Relaxed structures: Ga5Al3P8

One point defect at a time was put into Ga5Al3P8: Al vacancy (site 1 of 2); P vacancy (site 2 of 5); P interstitial. The perfect cell has 32 atoms. Its lattice was held, and the atoms relaxed.

Ga5Al3P8 (Pmm2), relaxed in PBEsol:
{"group": "Pmm2", "cell": {"a": 3.855, "b": 15.416, "c": 5.45}, "sites": [["Al", "1a", 0, 0, 0], ["Al", "2h", 0.5, 0.1257, 0.5002], ["Ga", "1b", 0, 0.5, 0.0002], ["Ga", "2g", 0, 0.2511, 0.0002], ["Ga", "2h", 0.5, 0.3755, 0.5], ["P", "1c", 0.5, 0, 0.2509], ["P", "1d", 0.5, 0.5, 0.2495], ["P", "2g", 0, 0.1258, 0.7507], ["P", "2g", 0, 0.3755, 0.7492], ["P", "2h", 0.5, 0.2509, 0.2495]]}

Ga5Al3P8 (Pmm2), relaxed in r2SCAN:
{"group": "Pmm2", "cell": {"a": 3.865, "b": 15.451, "c": 5.458}, "sites": [["Al", "1a", 0, 0, 0.0003], ["Al", "2h", 0.5, 0.1256, 0.5004], ["Ga", "1b", 0, 0.5, 0.0001], ["Ga", "2g", 0, 0.2509, 0.0001], ["Ga", "2h", 0.5, 0.3754, 0.4999], ["P", "1c", 0.5, 0, 0.2508], ["P", "1d", 0.5, 0.5, 0.2495], ["P", "2g", 0, 0.1255, 0.7504], ["P", "2g", 0, 0.3754, 0.7493], ["P", "2h", 0.5, 0.2506, 0.2497]]}

A neutral Al vacancy (site 1 of 2) in Ga5Al3P8 (Pmm2), 32-atom cell, relaxed in PBEsol:
31
Lattice="-3.8552 0 -5.4498 3.8552 0 -5.4498 0 -15.416 0" pbc="T T T"
P 0.074 -13.472 -6.904
P -0.011 -9.68 -6.8
P -0.004 -5.786 -6.805
P -0.005 -1.89 -6.799
Ga -0.004 -7.735 -5.46
Ga -0.003 -3.835 -5.455
Al -3.816 -15.334 -5.438
Al -0.039 -15.334 -5.438
Ga -3.818 -11.64 -5.444
Ga -0.038 -11.64 -5.444
P 1.928 -15.404 -4.115
P 1.928 -11.562 -4.123
P -1.928 -7.769 -4.064
P 1.928 -7.722 -4.084
P 1.928 -3.852 -4.087
P -1.928 -3.804 -4.068
P -1.928 -15.124 -3.985
P -1.928 -11.852 -3.978
Al 1.928 -13.48 -2.735
Ga -1.928 -9.796 -2.745
Ga 1.928 -9.665 -2.735
Ga -1.928 -5.783 -2.733
Ga 1.928 -5.784 -2.738
Al 1.928 -1.899 -2.726
Al -1.928 -1.767 -2.742
P -0.074 -13.472 -1.454
P 0.004 -5.786 -1.355
P 0.011 -9.68 -1.35
P 0.005 -1.89 -1.349
Ga 0.004 -7.735 -0.01
Ga 0.003 -3.835 -0.006

A neutral P vacancy (site 2 of 5) in Ga5Al3P8 (Pmm2), 32-atom cell, spin-polarized, relaxed in PBEsol:
31
Lattice="-3.8552 0 -5.4498 3.8552 0 -5.4498 0 -15.416 0" pbc="T T T"
Ga 0 -7.693 -10.866
Ga 0 -3.877 -10.862
Ga -1.896 -5.779 -8.095
Ga 1.896 -5.779 -8.095
P 0 -13.478 -6.803
P 0 -9.434 -6.81
P 0 -2.136 -6.807
Ga 0 -4.282 -5.556
Ga 0 -11.459 -5.471
Ga 0 -7.323 -5.526
Al 0 -0.093 -5.482
P -1.926 -11.521 -4.089
P 1.926 -11.521 -4.089
P -1.917 -7.642 -4.084
P 1.917 -7.642 -4.084
P -1.907 -3.93 -4.097
P 1.907 -3.93 -4.097
P -1.921 -0.026 -4.084
P 1.921 -0.026 -4.084
Al -1.925 -13.479 -2.734
Al 1.925 -13.479 -2.734
Ga -1.921 -9.585 -2.731
Ga 1.921 -9.585 -2.731
Al -1.921 -1.984 -2.734
Al 1.921 -1.984 -2.734
P 0 -13.477 -1.356
P 0 -9.603 -1.358
P 0 -1.959 -1.351
P 0 -5.784 -1.332
Ga 0 -11.533 -0.002
Al 0 -0.013 0

A neutral P vacancy (site 2 of 5) in Ga5Al3P8 (Pmm2), 32-atom cell, spin-polarized, relaxed in r2SCAN:
31
Lattice="-3.8648 0 -5.4579 3.8648 0 -5.4579 0 -15.451 0" pbc="T T T"
Ga 0 -7.715 -10.884
Ga 0 -3.882 -10.882
Al 0 -0.012 -10.913
Ga -1.936 -5.795 -8.133
Ga 1.936 -5.795 -8.133
P 0 -13.512 -6.816
P 0 -9.473 -6.821
P 0 -2.114 -6.819
Ga 0 -4.256 -5.551
Ga 0 -11.495 -5.476
Ga 0 -7.36 -5.533
Al 0 -0.082 -5.482
P -1.931 -11.554 -4.093
P 1.931 -11.554 -4.093
P -1.922 -7.668 -4.092
P 1.922 -7.668 -4.092
P -1.917 -3.928 -4.098
P 1.917 -3.928 -4.098
P -1.927 -0.024 -4.089
P 1.927 -0.024 -4.089
Al -1.93 -13.512 -2.735
Al 1.93 -13.512 -2.735
Ga -1.927 -9.613 -2.734
Ga 1.927 -9.613 -2.734
Al -1.927 -1.981 -2.733
Al 1.927 -1.981 -2.733
P 0 -13.512 -1.359
P 0 -9.629 -1.359
P 0 -1.958 -1.354
P 0 -5.798 -1.33
Ga 0 -11.564 0

A neutral P interstitial in Ga5Al3P8 (Pmm2), 32-atom cell, relaxed in PBEsol:
33
Lattice="-3.8552 0 -5.4498 3.8552 0 -5.4498 0 -15.416 0" pbc="T T T"
Al 1.838 -13.422 -8.16
Ga -1.822 -9.692 -8.172
Ga -1.543 -5.955 -7.977
Al 1.466 -1.807 -7.968
P 0.545 -6.067 -6.983
P 0.129 -9.732 -6.873
P -0.648 -1.644 -6.886
P -0.091 -13.413 -6.828
Al 3.718 -15.4 -5.468
Ga 0.025 -11.555 -5.452
Ga 0.258 -7.872 -5.512
Ga -3.731 -7.745 -5.46
Al -0.244 -15.27 -5.426
Ga 0.447 -4.851 -5.065
P -0.38 -2.713 -4.998
P 1.754 -15.38 -4.165
P -1.718 -7.751 -4.229
P 1.947 -11.58 -4.112
P -1.908 -11.54 -4.127
P -2.142 -15.375 -4.006
P 2.103 -7.769 -4.044
P -2.146 -3.599 -4.03
P 2.255 -4.062 -3.847
Ga -1.392 -5.73 -3.089
Al 1.327 -2.006 -3.074
Ga -1.821 -9.626 -2.782
Al 1.858 -13.49 -2.746
P -0.064 -13.478 -1.385
P 0.084 -9.645 -1.397
P 0.251 -5.822 -1.382
P -0.328 -1.931 -1.37
Ga -0.038 -3.882 -0.107
Ga 0.014 -11.554 -0.023

A neutral P interstitial in Ga5Al3P8 (Pmm2), 32-atom cell, relaxed in r2SCAN:
33
Lattice="-3.8648 0 -5.4579 3.8648 0 -5.4579 0 -15.451 0" pbc="T T T"
Al 1.834 -13.449 -8.172
Ga -1.829 -9.718 -8.185
Ga -1.555 -5.969 -7.998
Al 1.507 -1.803 -8.003
P 0.524 -6.08 -6.98
P 0.124 -9.754 -6.881
P -0.597 -1.65 -6.891
P -0.101 -13.443 -6.842
Al 3.71 -15.43 -5.474
Ga 0.017 -11.583 -5.463
Ga 0.258 -7.894 -5.517
Ga -3.734 -7.764 -5.47
Al -0.249 -15.298 -5.438
Ga 0.449 -4.854 -5.078
P -0.38 -2.733 -5.012
P 1.746 -15.413 -4.168
P -1.722 -7.775 -4.229
P -1.919 -11.569 -4.132
P 1.944 -11.608 -4.119
P 2.114 -7.796 -4.053
P -2.157 -15.392 -4.023
P -2.148 -3.604 -4.042
P 2.253 -4.078 -3.86
Ga -1.404 -5.75 -3.085
Al 1.374 -2.006 -3.051
Al 1.853 -13.518 -2.752
Ga -1.83 -9.653 -2.784
P -0.074 -13.509 -1.39
P 0.082 -9.669 -1.4
P 0.251 -5.833 -1.38
P -0.311 -1.932 -1.37
Ga -0.037 -3.889 -0.099
Ga 0.007 -11.581 -0.023
